Trigonal InAsNP from first principles

This crystal was modelled from InGaNP (P3m1; itself made from InN by substitution) by replacing Ga by As.

Method
The geometry is from PBE (Quantum ESPRESSO, 80 Ry cutoff) under symmetry constraints. Single-point runs followed with the hybrid HSE06 (VASP). Values from the machine-learned potential MACE-MPA-0 follow a separate relaxation.

Computing times, on virtual CPUs of a shared server
Method | k-points | One run
PBE (Quantum ESPRESSO) | 11×11×6 | 2.9 min on 2 CPUs
r2SCAN (VASP) | 11×11×6 | not given
HSE06 (VASP) | 6×6×3 | not given
MACE-MPA-0 | n/a | under 1 s on 1 CPU
One run is the wall time to compute the 4-atom cell from scratch, at fixed geometry with those k-points, plus any analysis of its bands, orbitals and charges, which differs between methods.

A machine-learned potential finds that this structure, once disturbed, distorts and gains at least 204 meV per atom. The HSE06 k-mesh misses a band edge, which was reached by a step of 0.50 eV along the PBE bands. The formation energy's elemental references include orthorhombic P.

Structure
The crystal is trigonal, P3m1 (No. 156), with a = 3.984 Å, c = 5.793 Å. Its sites are N 1a (0, 0, 0.412); P 1b (1/3, 2/3, 0.861); As 1b (1/3, 2/3, 0.455); In 1a (0, 0, 0.032). In has 1 N at 2.20 and 3 P at 2.51 Å; As has 3 N at 2.31 and 1 P at 2.35 Å.

Properties
Property | Method and value
Band gap (eV) | PBE gives 0.21, HSE06 gives 0.44
Formation energy (eV/atom) | PBE gives 0.435, MACE-MPA-0 gives 0.408
Volume per atom (Å³) | PBE gives 19.91, MACE-MPA-0 gives 20.09

The PBE gap is so narrow that the bands may be crossed or inverted.

Stability
At 0 K, MACE-MPA-0 finds it unstable against strain. In PBE it is unstable against its elements.